Crystal record: AgCdNiF6 (P-31c)

The starting structure is that of LiCdCoF6 (P-31c), with Co replaced by Ni, and Li replaced by Ag.

Method
VASP relaxed the atoms and the lattice in PBE+U, with PBE PAW potentials (F, Ni_pv, Ag, Cd), a 520 eV cutoff, Gaussian smearing of 0.05 eV, U = 6.2 eV on Ni d and 5×5×3 k-points along the computed cell's own vectors. r2SCAN was run once at that geometry, with no U, from the same starting spins. The spins are collinear and spin–orbit coupling is left out, so no moment has an orbital part. An atom's moment is the part within a sphere round it, so the atoms' moments needn't add up to the cell's. In a test, such moments on V to Ni lay typically 0.2 to 0.4 μB from measured ordered moments. In a test, a search of spin orders like the one below ended with antiparallel spins for three in four known antiferromagnets, and with parallel ones for seven in eight ferromagnets.

Computing times, on virtual CPUs of a shared Intel Xeon server
Method | k-points | Work | Runs | Total CPU time
PBE+U (VASP) | 5×5×3 | 1 cell of 18 atoms, relaxed | 8 | 6.8 h
r2SCAN (VASP) | 5×5×3 | 1 cell of 18 atoms, fixed geometry | 1 | 49 min
A total includes any relaxation, mostly from another method's geometry, and further runs for band edges, spin states, other properties or references, whose cells and meshes can differ.

A machine-learned potential finds that the relaxed structure, once disturbed, distorts and gains about 12 meV per atom or more. In a metal, r2SCAN tends to overstate moments. The PBE+U formation energy is against the pure elements, each relaxed by the same method but with no U on Ni. It includes the fitted corrections of Wang et al. (2021) that the Materials Project uses: −0.462 eV for each F and −2.541 eV for each Ni. In a test on known compounds, such values lay typically 0.05 eV per atom from measured enthalpies, and over 0.18 in one case of ten. It doesn't show whether the crystal is stable against other compounds.

Structure
The crystal is trigonal (P-31c). Its 18-atom cell in fractional coordinates:
a, b, c = 5.529, 5.529, 9.566 Å; α, β, γ = 90°, 90°, 120°
F 0.9706 0.6431 0.3675
F 0.6725 0.0294 0.3675
F 0.0294 0.3569 0.6325
F 0.6431 0.9706 0.8675
F 0.3275 0.3569 0.8675
F 0.6431 0.6725 0.6325
F 0.3569 0.0294 0.1325
F 0.9706 0.3275 0.1325
F 0.0294 0.6725 0.8675
F 0.3275 0.9706 0.6325
F 0.3569 0.3275 0.3675
F 0.6725 0.6431 0.1325
Ni 0.6667 0.3333 0.25
Ni 0.3333 0.6667 0.75
Ag 0.3333 0.6667 0.25
Ag 0.6667 0.3333 0.75
Cd 0 0 0
Cd 0 0 0.5

Spin moments in μB, in the same order of atoms:
PBE+U: 0.09 0.09 0.09 0.09 0.09 0.09 0.09 0.09 0.09 0.09 0.09 0.09 1.84 1.84 0.55 0.55 0.02 0.02
r2SCAN: 0.10 0.10 0.10 0.10 0.10 0.10 0.10 0.10 0.10 0.10 0.10 0.10 1.83 1.83 0.53 0.53 0.01 0.01

Results
Property | Method and value
Net spin moment of the 18-atom cell | PBE+U gives 6.00 μB, r2SCAN gives 6.00 μB
Formation energy | PBE+U gives −2.038 eV/atom
Volume | PBE+U gives 14.07 Å³ per atom

In PBE+U the state given has parallel spins, and no gap or one of under 0.1 eV. Its spins started with sizes of 3 μB on Ni. The crystal was first relaxed from a start with parallel spins, and one other pattern of signs was then tried at that geometry. The first state is the one given. The other had antiparallel spins that cancel, and lay 15 meV per atom of Ni above it. An order that wasn't tried may lie lower. The relaxation kept the symmetry of the atoms and their starting spins. Any distortions of under 0.02 Å were then averaged out.